Computed properties of Ta2MoCN2 (Amm2)

This crystal was derived from Ta2NbCN2 (Amm2; itself made from TaN by substitution) by replacing Nb by Mo.

The geometry is from LDA (Quantum ESPRESSO, 50 Ry cutoff) under symmetry constraints. Values from the machine-learned potential PET-MAD-S 1.6 and PBE (VASP) follow a separate relaxation.

Computing times, on virtual CPUs of a shared server
Method | k-points | One run
LDA (Quantum ESPRESSO) | 13×9×9 | 2 min on 4 CPUs
PBE (VASP) | 13×9×9 | not given
r2SCAN+rVV10 (VASP) | 13×9×9 | not given
PET-MAD-S 1.6 | n/a | under 1 s on 1 CPU
One run is the wall time to compute the 6-atom cell from scratch, at fixed geometry with those k-points, plus any analysis of its bands, orbitals and charges, which differs between methods.

The density of states is a broadened average over interpolated bands, and can be 20% or more from the value at the Fermi level itself. The formation energy's elemental references include diamond-cubic C.

Property | LDA | PET-MAD-S 1.6 | PBE
Formation energy (eV/atom) | −1.019 | −0.809 | −0.761
Volume per atom (Å³) | 10.98 | 11.42 | 11.49
Bulk modulus (GPa) | n/a | 294 | n/a
Density of states at E_F (states/eV per atom) | 0.18 | n/a | 0.18

It has no band gap in LDA, and the states at the Fermi level are mainly Mo d and Ta d.

At 0 K, PET-MAD-S 1.6 finds no imaginary vibration in a supercell of 48 atoms.

The crystal is orthorhombic (Amm2). Its primitive cell in POSCAR format:
Ta2MoCN2
1.0
2.8571 0 0
0 4.5182 2.5512
0 -4.5182 2.5512
C N Mo Ta
1 2 1 2
Direct
0 0.6145 0.6145
0 0.3843 0.9977
0 0.9977 0.3843
0 0.0041 0.0041
0.5 0.3337 0.6657
0.5 0.6657 0.3337